Relaxed structures: Ga3Al2Sb5

In Ga3Al2Sb5, every Al atom was replaced by Sc, Y or In. Each began in the structure of Ga3Al2Sb5, and the atoms and the lattice relaxed within its symmetry.

Ga3Sc2Sb5 (Imm2), held on the lattice of Ga3Al2Sb5, relaxed in PBEsol (VASP):
{"group": "Imm2", "cell": {"a": 4.354, "b": 21.693, "c": 6.116}, "sites": [["Ga", "2a", 0, 0, 0.1099], ["Ga", "4d", 0, 0.1968, 0.9128], ["Sb", "2b", 0, 0.5, 0.8535], ["Sb", "4d", 0, 0.0801, 0.7772], ["Sb", "4d", 0, 0.296, 0.6617], ["Sc", "4d", 0, 0.3773, 0.0416]]}
